Crystal record: In2Ag3Au3Sb2 (P21/m)

This crystal was built from InAu3Sn (Pmmn) by replacing Sn by Sb, then making a 2 + 2 superlattice of Au and Ag (100) planes (on the ordered crystal's own axes).

The geometry is from r2SCAN (VASP, 450 eV cutoff) under symmetry constraints. Values from PBEsol (VASP) and the machine-learned potential PET-OMAD-S follow a separate relaxation.

Computing times, on virtual CPUs of a shared AMD EPYC server
Method | k-points | One run
r2SCAN (VASP) | 6×4×4 | 3.2 min on 16 CPUs
PBEsol (VASP) | 6×4×4 | 3.1 min on 8 CPUs
PET-OMAD-S | n/a | under 1 s on 1 CPU
One run is the wall time to compute the 20-atom cell from scratch, at fixed geometry with those k-points, plus any analysis of its bands, orbitals and charges, which differs between methods.

The density of states is a broadened average over interpolated bands, and can be 20% or more from the value at the Fermi level itself.

The crystal is monoclinic (P21/m). Its primitive cell in fractional coordinates:
a, b, c = 5.817, 7.571, 9.698 Å; α, β, γ = 90.46°, 90°, 90°
In 0 0.9986 0.4668
In 0 0.5083 0.4463
In 0.5 0.7514 0.5332
In 0.5 0.2417 0.5537
Sb 0.5 0.0151 0.0902
Sb 0.5 0.4786 0.1141
Sb 0 0.7349 0.9098
Sb 0 0.2714 0.8859
Ag 0 0.0167 0.1182
Ag 0.5 0.7333 0.8818
Ag 0.7521 0.9872 0.7189
Ag 0.7479 0.7628 0.2811
Ag 0.2479 0.9872 0.7189
Ag 0.2521 0.7628 0.2811
Au 0 0.4897 0.1284
Au 0.5 0.2603 0.8716
Au 0.7544 0.5091 0.6947
Au 0.7456 0.2409 0.3053
Au 0.2456 0.5091 0.6947
Au 0.2544 0.2409 0.3053

Formation energy (eV/atom): r2SCAN gives −0.028, PBEsol gives −0.039, PET-OMAD-S gives −0.033
Volume per atom (Å³): r2SCAN gives 21.36, PBEsol gives 20.42, PET-OMAD-S gives 20.34
Bulk modulus (GPa): PET-OMAD-S gives 84
Density of states within 0.4 eV of E_F (states/eV per atom): r2SCAN gives 0.35, PBEsol gives 0.34

It has no band gap in r2SCAN.

At 0 K, PET-OMAD-S finds no imaginary vibration in a supercell of 80 atoms.